Crystal record: HfTiBr5Cl3 (P1)

HfTiBr5Cl3 was derived from HfTiCl8 (P2; itself made from HfCl4 by substitution) by replacing 62.5% of the Cl by Br in an ordered pattern.

How was it computed?
Structure relaxed by PBE+D3(BJ) in the program GPAW. Also run on that structure: the hybrid HSE06 (VASP). Relaxed separately: the machine-learned potential PET-MAD-S 1.6+D3(BJ).

Computing times, on virtual CPUs of a shared server
Method | k-points | One run
PBE+D3(BJ) (GPAW) | 4×3×4 | 3.3 min on 2 CPUs
HSE06 (VASP) | 2×2×2 | not given
PET-MAD-S 1.6+D3(BJ) | n/a | under 1 s on 1 CPU
One run is the wall time to compute the 10-atom cell from scratch, at fixed geometry with those k-points, plus any analysis of its bands, orbitals and charges, which differs between methods.

The formation energy's elemental references include the Br2 molecule.

What does the calculation predict?
Property | PBE+D3(BJ) | HSE06 | PET-MAD-S 1.6+D3(BJ)
Band gap (eV) | 1.69 | 2.80 | n/a
Formation energy (eV/atom) | −1.635 | n/a | −1.810
Volume per atom (Å³) | 29.16 | n/a | 29.22
Bulk modulus (GPa) | n/a | n/a | 13

In PBE+D3(BJ) the gap is indirect; the valence edge is mainly Br p; the conduction edge is mainly Ti d. mBJ in the program VASP has no result, as it failed a test of convergence.

What is known of its stability?
At 0 K, PET-MAD-S 1.6+D3(BJ) finds no imaginary vibration in a supercell of 80 atoms.

Where are the atoms?
The crystal is triclinic (P1). Its primitive cell in POSCAR format:
HfTiBr5Cl3
1.0
6.2059 0.0265 0.1726
0.0318 7.6589 0.0411
-1.8451 0.0248 6.0839
Cl Br Ti Hf
3 5 1 1
Direct
0.2732 0.5981 0.2882
0.7269 0.5989 0.7127
0.7166 0.1564 0.7357
0.7774 0.8665 0.2242
0.216 0.868 0.7662
0.2825 0.1424 0.2637
0.7614 0.3857 0.2594
0.2437 0.3861 0.7464
0.5036 0.3401 0.5038
0.9988 0.6579 0.4996